Computed properties of YZnAsS (R-3m)

YZnAsS was built from YZnPS (R-3m) by replacing P by As.

Method
Our DFT code relaxed the cell in r2SCAN+D3(BJ), with our DFT code's soft PAW datasets, plane waves to 500 eV, Gaussian smearing of 0.02 eV. A copy was also relaxed with the hybrid HSE06+D3(BJ) (our DFT code) and rVV10 (our DFT code).

Computing times, on virtual CPUs of a shared AMD EPYC server
Method | k-points | One run
r2SCAN+D3(BJ) (our DFT code) | 7×7×7 | 47 s on 1 CPU
rVV10 (our DFT code) | 7×7×7 | 56 s on 1 CPU
r2SCAN+rVV10 (VASP) | 7×7×7 | not given
HLE17 (VASP) | 7×7×7 | not given
DD-RSH-CAM (our DFT code) | 4×4×4 | 48 s on 2 CPUs
HSE06+D3(BJ) (our DFT code) | 4×4×4 | 26 s on 2 CPUs
One run is the wall time to compute the 8-atom cell from scratch, at fixed geometry with those k-points, plus any analysis of its bands, orbitals and charges, which differs between methods. One run of DD-RSH-CAM (our DFT code) leaves out the run for its permittivity. Semilocal runs correct the energies, forces and stresses of HSE06+D3(BJ) (our DFT code) for a coarse k-mesh, and a single run's time leaves them out.

The formation energy's elemental references include the S8 molecule. HSE06+D3(BJ) (our DFT code): In tests on layered crystals, this functional made a layer's own lattice about 1% too small, and put the layers about 3% too close. The HSE06+D3(BJ) k-mesh is coarse, which can put its gap about 0.05 eV off.

Structure
The crystal is trigonal (R-3m). Its primitive cell in POSCAR format:
YZnAsS
1.0
-2.1164 3.6658 0
2.1164 3.6658 0
-2.1164 -1.2219 -11.1255
As S Zn Y
2 2 2 2
Direct
0.3827 0.2346 0.852
0.6173 0.7654 0.148
0.1975 0.605 0.4075
0.8025 0.395 0.5925
0.3061 0.3879 0.0818
0.6939 0.6121 0.9182
0.1079 0.7843 0.6764
0.8921 0.2157 0.3236

Y has 3 As at 3.13 and 4 S at 2.62 to 2.99 Å; Zn has 4 As at 2.55 to 2.56 Å.

Properties
Property | r2SCAN+D3(BJ) | HSE06+D3(BJ) | rVV10
Band gap (eV) | 0.55 | 0.99 | 0.06
Formation energy (eV/atom) | −1.377 | −1.395 | −1.187
Volume per atom (Å³) | 21.58 | 20.95 | 22.66
Bulk modulus (GPa) | n/a | 77 | 64
Harmonic-mean electron mass (m_e) | 0.148 | 0.164 | n/a
Harmonic-mean hole mass (m_e) | 0.42 | 0.39 | n/a

In r2SCAN+D3(BJ) the gap is nearly direct; the valence edge is mainly As p and S p; the conduction edge is mainly Zn s.

Stability
At 0 K, r2SCAN+D3(BJ) finds no imaginary vibration at the zone centre.